Crystal record: TaVTe5Se3 (P1)

This crystal was built from TaNbTe8 (P422; itself made from NbTe4 by substitution) by replacing Nb by V, then replacing 37.5% of the Te by Se in an ordered pattern.

How was it computed?
Structure relaxed by PBE in the program GPAW. Also run on that structure: TPSS (VASP). Relaxed separately: the machine-learned potential PET-OMat-S.

Computing times, on virtual CPUs of a shared server
Method | k-points | One run
PBE (GPAW) | 5×5×5 | 4.1 min on 8 CPUs
TPSS (VASP) | 5×5×5 | not given
PET-OMat-S | n/a | under 1 s on 1 CPU
One run is the wall time to compute the 10-atom cell from scratch, at fixed geometry with those k-points, plus any analysis of its bands, orbitals and charges, which differs between methods.

The density of states is a broadened average over interpolated bands, and can be 20% or more from the value at the Fermi level itself. The spins were started parallel, and another order may lie lower.

Where are the atoms?
The crystal is triclinic, P1 (No. 1), with a = 6.238 Å, b = 6.400 Å, c = 6.745 Å, α = 89.9°, β = 89.8°, γ = 88.7°. Its sites are V (0.002, 0.000, 0.017); Te (0.868, 0.330, 0.756), (0.649, 0.135, 0.244), (0.163, 0.682, 0.757), (0.332, 0.138, 0.755), (0.845, 0.668, 0.245); Se (0.309, 0.859, 0.244), (0.118, 0.308, 0.244), (0.711, 0.880, 0.756); Ta (0.002, 0.000, 0.483).

What does the calculation predict?
Property | PBE | PET-OMat-S | TPSS
Formation energy (eV/atom) | −0.308 | −0.318 | n/a
Spin moment per atom (μB) | 0.06 | n/a | 0.08
Volume per atom (Å³) | 26.92 | 26.53 | n/a
Bulk modulus (GPa) | n/a | 38 | n/a
Density of states within 0.4 eV of E_F (states/eV per atom) | 0.34 | n/a | 0.30

It has no band gap in PBE, and the states at the Fermi level are mainly V d and Te p.

What is known of its stability?
At 0 K, PET-OMat-S finds no imaginary vibration in a supercell of 80 atoms. Its PBE energy of mixing from TaVTe8 and TaVSe8 in the P422 structure is −5 meV/atom.